Relaxed structures: Pd2CuAl3

In Pd2CuAl3, every Pd atom was replaced by Rh, Ag or Pt. Each began in the structure of Pd2CuAl3, and the atoms and the lattice relaxed within its symmetry.

Pd2CuAl3 (P-3m1), relaxed in LDA (GPAW):
{"group": "P-3m1", "cell": {"a": 4.226, "c": 5.189}, "sites": [["Al", "1b", 0, 0, 0.5], ["Al", "2d", "1/3", "2/3", 0.8389], ["Cu", "1a", 0, 0, 0], ["Pd", "2d", "1/3", "2/3", 0.3332]]}

Pd2CuAl3 (P-3m1), relaxed in r2SCAN-L (VASP):
{"group": "P-3m1", "cell": {"a": 4.283, "c": 5.253}, "sites": [["Al", "1b", 0, 0, 0.5], ["Al", "2d", "1/3", "2/3", 0.8386], ["Cu", "1a", 0, 0, 0], ["Pd", "2d", "1/3", "2/3", 0.3323]]}

Pd2CuAl3 (P-3m1), relaxed in rSCAN (VASP):
{"group": "P-3m1", "cell": {"a": 4.272, "c": 5.242}, "sites": [["Al", "1b", 0, 0, 0.5], ["Al", "2d", "1/3", "2/3", 0.838], ["Cu", "1a", 0, 0, 0], ["Pd", "2d", "1/3", "2/3", 0.3315]]}

Pd2CuAl3 (P-3m1), relaxed in HSE06 (our DFT code):
{"group": "P-3m1", "cell": {"a": 4.284, "c": 5.248}, "sites": [["Al", "1b", 0, 0, 0.5], ["Al", "2d", "1/3", "2/3", 0.8364], ["Cu", "1a", 0, 0, 0], ["Pd", "2d", "1/3", "2/3", 0.3316]]}

Rh2CuAl3 (P-3m1), relaxed in PBEsol (our DFT code):
{"group": "P-3m1", "cell": {"a": 4.196, "c": 5.166}, "sites": [["Al", "1b", 0, 0, 0.5], ["Al", "2d", "1/3", "2/3", 0.8351], ["Cu", "1a", 0, 0, 0], ["Rh", "2d", "1/3", "2/3", 0.3331]]}

Rh2CuAl3 (P-3m1), relaxed in LDA (GPAW):
{"group": "P-3m1", "cell": {"a": 4.169, "c": 5.136}, "sites": [["Al", "1b", 0, 0, 0.5], ["Al", "2d", "1/3", "2/3", 0.8359], ["Cu", "1a", 0, 0, 0], ["Rh", "2d", "1/3", "2/3", 0.333]]}

Rh2CuAl3 (P-3m1), relaxed in rSCAN (VASP):
{"group": "P-3m1", "cell": {"a": 4.201, "c": 5.177}, "sites": [["Al", "1b", 0, 0, 0.5], ["Al", "2d", "1/3", "2/3", 0.8348], ["Cu", "1a", 0, 0, 0], ["Rh", "2d", "1/3", "2/3", 0.3322]]}

Rh2CuAl3 (P-3m1), relaxed in HSE06 (our DFT code):
{"group": "P-3m1", "cell": {"a": 4.202, "c": 5.176}, "sites": [["Al", "1b", 0, 0, 0.5], ["Al", "2d", "1/3", "2/3", 0.8332], ["Cu", "1a", 0, 0, 0], ["Rh", "2d", "1/3", "2/3", 0.3337]]}

Ag2CuAl3 (P-3m1), unstable to distortion according to a learned potential, relaxed in PBEsol (our DFT code):
{"group": "P-3m1", "cell": {"a": 4.411, "c": 5.39}, "sites": [["Ag", "2d", "1/3", "2/3", 0.3429], ["Al", "1b", 0, 0, 0.5], ["Al", "2d", "1/3", "2/3", 0.8528], ["Cu", "1a", 0, 0, 0]]}

Ag2CuAl3 (P-3m1), unstable to distortion according to a learned potential, relaxed in LDA (GPAW):
{"group": "P-3m1", "cell": {"a": 4.371, "c": 5.329}, "sites": [["Ag", "2d", "1/3", "2/3", 0.3421], ["Al", "1b", 0, 0, 0.5], ["Al", "2d", "1/3", "2/3", 0.8523], ["Cu", "1a", 0, 0, 0]]}

Ag2CuAl3 (P-3m1), unstable to distortion according to a learned potential, relaxed in rSCAN (VASP):
{"group": "P-3m1", "cell": {"a": 4.423, "c": 5.411}, "sites": [["Ag", "2d", "1/3", "2/3", 0.3429], ["Al", "1b", 0, 0, 0.5], ["Al", "2d", "1/3", "2/3", 0.8536], ["Cu", "1a", 0, 0, 0]]}

Ag2CuAl3 (P-3m1), unstable to distortion according to a learned potential, relaxed in HSE06 (our DFT code):
{"group": "P-3m1", "cell": {"a": 4.473, "c": 5.416}, "sites": [["Ag", "2d", "1/3", "2/3", 0.3424], ["Al", "1b", 0, 0, 0.5], ["Al", "2d", "1/3", "2/3", 0.8526], ["Cu", "1a", 0, 0, 0]]}

Pt2CuAl3 (P-3m1), relaxed in LDA (GPAW):
{"group": "P-3m1", "cell": {"a": 4.245, "c": 5.222}, "sites": [["Al", "1b", 0, 0, 0.5], ["Al", "2d", "1/3", "2/3", 0.8348], ["Cu", "1a", 0, 0, 0], ["Pt", "2d", "1/3", "2/3", 0.3206]]}

Pt2CuAl3 (P-3m1), relaxed in r2SCAN-L (VASP):
{"group": "P-3m1", "cell": {"a": 4.295, "c": 5.289}, "sites": [["Al", "1b", 0, 0, 0.5], ["Al", "2d", "1/3", "2/3", 0.8311], ["Cu", "1a", 0, 0, 0], ["Pt", "2d", "1/3", "2/3", 0.3147]]}

Pt2CuAl3 (P-3m1), relaxed in rSCAN (VASP):
{"group": "P-3m1", "cell": {"a": 4.281, "c": 5.274}, "sites": [["Al", "1b", 0, 0, 0.5], ["Al", "2d", "1/3", "2/3", 0.8321], ["Cu", "1a", 0, 0, 0], ["Pt", "2d", "1/3", "2/3", 0.3158]]}

Pt2CuAl3 (P-3m1), relaxed in HSE06 (our DFT code):
{"group": "P-3m1", "cell": {"a": 4.29, "c": 5.269}, "sites": [["Al", "1b", 0, 0, 0.5], ["Al", "2d", "1/3", "2/3", 0.8333], ["Cu", "1a", 0, 0, 0], ["Pt", "2d", "1/3", "2/3", 0.3196]]}

Ag2CuAl3 (P-3m1), held on the lattice of Pd2CuAl3, relaxed in r2SCAN (our DFT code):
{"group": "P-3m1", "cell": {"a": 4.271, "c": 5.242}, "sites": [["Ag", "2d", "1/3", "2/3", 0.3384], ["Al", "1b", 0, 0, 0.5], ["Al", "2d", "1/3", "2/3", 0.8494], ["Cu", "1a", 0, 0, 0]]}

Ag2CuAl3 (P-3m1), held on the lattice of Pd2CuAl3, relaxed in PBEsol (our DFT code):
{"group": "P-3m1", "cell": {"a": 4.26, "c": 5.231}, "sites": [["Ag", "2d", "1/3", "2/3", 0.339], ["Al", "1b", 0, 0, 0.5], ["Al", "2d", "1/3", "2/3", 0.8498], ["Cu", "1a", 0, 0, 0]]}

Ag2CuAl3 (P-3m1), held on the lattice of Pd2CuAl3, relaxed in LDA (GPAW):
{"group": "P-3m1", "cell": {"a": 4.226, "c": 5.189}, "sites": [["Ag", "2d", "1/3", "2/3", 0.3384], ["Al", "1b", 0, 0, 0.5], ["Al", "2d", "1/3", "2/3", 0.8495], ["Cu", "1a", 0, 0, 0]]}

Ag2CuAl3 (P-3m1), held on the lattice of Pd2CuAl3, relaxed in rSCAN (VASP):
{"group": "P-3m1", "cell": {"a": 4.272, "c": 5.242}, "sites": [["Ag", "2d", "1/3", "2/3", 0.3388], ["Al", "1b", 0, 0, 0.5], ["Al", "2d", "1/3", "2/3", 0.85], ["Cu", "1a", 0, 0, 0]]}

Ag2CuAl3 (P-3m1), held on the lattice of Pd2CuAl3, relaxed in HSE06 (our DFT code):
{"group": "P-3m1", "cell": {"a": 4.284, "c": 5.248}, "sites": [["Ag", "2d", "1/3", "2/3", 0.338], ["Al", "1b", 0, 0, 0.5], ["Al", "2d", "1/3", "2/3", 0.8493], ["Cu", "1a", 0, 0, 0]]}
